Relaxed structures: MnFe3

In MnFe3, every Fe atom was replaced by Co, Ni or Ru. Each began in the structure of MnFe3, and the atoms and the lattice relaxed within its symmetry.

MnNi3 (P4/mmm), spin-polarized, unstable to distortion according to a learned potential, relaxed in PBEsol (VASP):
{"group": "P4/mmm", "cell": {"a": 2.913, "c": 5.098}, "sites": [["Mn", "1d", 0.5, 0.5, 0.5], ["Ni", "1c", 0.5, 0.5, 0], ["Ni", "2g", 0, 0, 0.2494]]}
